Relaxed structures: FePt2Ga

Films of FePt2Ga with (100) faces were cut to different thicknesses. Each has the bulk's composition, and bare surfaces. Indices refer to the conventional cell of the ordered crystal (I4/mmm). On the tetragonal axes of the simpler crystal in which Fe and Ga aren't told apart, (100) is of the type {110}. The in-plane lattice was held at the bulk's, and all atoms relaxed.

The (100) surface of FePt2Ga (I4/mmm), 3.9 Å film, spin-polarized, relaxed in PBEsol:
8
Lattice="7.3367 0 0 0 3.899 0 0 0 14.9494" pbc="T T F"
Ga 0 1.95 6.398
Pt 1.744 0 6.541
Pt 5.592 0 6.541
Fe 3.668 1.95 6.536
Fe 0 0 8.413
Pt 1.924 1.95 8.409
Pt 5.413 1.95 8.409
Ga 3.668 0 8.551

The (100) surface of FePt2Ga (I4/mmm), 3.9 Å film, spin-polarized, relaxed in r2SCAN:
8
Lattice="7.3973 0 0 0 3.9259 0 0 0 14.9494" pbc="T T F"
Ga 0 1.963 6.265
Fe 3.699 1.963 6.41
Pt 1.586 0 6.544
Pt 5.811 0 6.544
Pt 2.113 1.963 8.405
Pt 5.285 1.963 8.405
Fe 0 0 8.539
Ga 3.699 0 8.684

The (100) surface of FePt2Ga (I4/mmm), 5.8 Å film, spin-polarized, relaxed in PBEsol:
12
Lattice="7.3367 0 0 0 3.899 0 0 0 16.8987" pbc="T T F"
Ga 0 1.95 6.365
Fe 3.668 1.95 6.538
Pt 1.814 0 6.568
Pt 5.523 0 6.568
Fe 0 0 8.449
Ga 3.668 0 8.449
Pt 1.802 1.95 8.449
Pt 5.535 1.95 8.449
Pt 1.814 0 10.331
Pt 5.523 0 10.331
Fe 3.668 1.95 10.361
Ga 0 1.95 10.534

The (100) surface of FePt2Ga (I4/mmm), 5.8 Å film, spin-polarized, relaxed in r2SCAN:
12
Lattice="7.3973 0 0 0 3.9259 0 0 0 16.8987" pbc="T T F"
Ga 0 1.963 6.344
Fe 3.699 1.963 6.413
Pt 1.815 0 6.555
Pt 5.582 0 6.555
Fe 0 0 8.449
Ga 3.699 0 8.449
Pt 1.897 1.963 8.449
Pt 5.5 1.963 8.449
Pt 1.815 0 10.344
Pt 5.582 0 10.344
Fe 3.699 1.963 10.486
Ga 0 1.963 10.554

The (100) surface of FePt2Ga (I4/mmm), 7.8 Å film, spin-polarized, relaxed in PBEsol:
16
Lattice="7.3367 0 0 0 3.899 0 0 0 18.8481" pbc="T T F"
Ga 0 1.95 6.313
Fe 3.668 1.95 6.55
Pt 1.76 0 6.563
Pt 5.577 0 6.563
Ga 3.668 0 8.373
Fe 0 0 8.456
Pt 1.806 1.95 8.464
Pt 5.53 1.95 8.464
Pt 1.862 0 10.384
Pt 5.475 0 10.384
Fe 3.668 1.95 10.392
Ga 0 1.95 10.475
Fe 0 0 12.299
Pt 1.909 1.95 12.285
Pt 5.428 1.95 12.285
Ga 3.668 0 12.535

The (100) surface of FePt2Ga (I4/mmm), 7.8 Å film, spin-polarized, relaxed in r2SCAN:
16
Lattice="7.3973 0 0 0 3.9259 0 0 0 18.8481" pbc="T T F"
Ga 0 1.963 6.16
Pt 1.65 0 6.526
Pt 5.748 0 6.526
Fe 3.699 1.963 6.539
Ga 3.699 0 8.259
Fe 0 0 8.498
Pt 1.817 1.963 8.458
Pt 5.58 1.963 8.458
Pt 1.882 0 10.39
Pt 5.516 0 10.39
Fe 3.699 1.963 10.35
Ga 0 1.963 10.59
Fe 0 0 12.309
Pt 2.049 1.963 12.322
Pt 5.348 1.963 12.322
Ga 3.699 0 12.689
